Relaxed structures: PtZn2Ge

In PtZn2Ge, every Ge atom was replaced by Si, Ga or Sn. Each began in the structure of PtZn2Ge, and the atoms and the lattice relaxed within its symmetry.

PtZn2Si (P63/mmc), relaxed in PBEsol (GPAW):
{"group": "P6_3/mmc", "cell": {"a": 4.163, "c": 7.943}, "sites": [["Pt", "2c", "1/3", "2/3", 0.25], ["Si", "2b", 0, 0, 0.25], ["Zn", "4f", "1/3", "2/3", 0.578]]}

PtZn2Ga (P63/mmc), relaxed in PBEsol (GPAW):
{"group": "P6_3/mmc", "cell": {"a": 4.24, "c": 7.954}, "sites": [["Ga", "2b", 0, 0, 0.25], ["Pt", "2c", "1/3", "2/3", 0.25], ["Zn", "4f", "1/3", "2/3", 0.5755]]}

PtZn2Sn (P63/mmc), unstable to distortion according to a learned potential, relaxed in PBEsol (GPAW):
{"group": "P6_3/mmc", "cell": {"a": 4.509, "c": 7.894}, "sites": [["Pt", "2c", "1/3", "2/3", 0.25], ["Sn", "2b", 0, 0, 0.25], ["Zn", "4f", "1/3", "2/3", 0.5746]]}

PtZn2Sn (P63/mmc), held on the lattice of PtZn2Ge, relaxed in r2SCAN (VASP):
{"group": "P6_3/mmc", "cell": {"a": 4.295, "c": 7.965}, "sites": [["Pt", "2c", "1/3", "2/3", 0.25], ["Sn", "2b", 0, 0, 0.25], ["Zn", "4f", "1/3", "2/3", 0.5713]]}

PtZn2Sn (P63/mmc), held on the lattice of PtZn2Ge, relaxed in PBEsol (GPAW):
{"group": "P6_3/mmc", "cell": {"a": 4.284, "c": 7.893}, "sites": [["Pt", "2c", "1/3", "2/3", 0.25], ["Sn", "2b", 0, 0, 0.25], ["Zn", "4f", "1/3", "2/3", 0.5722]]}
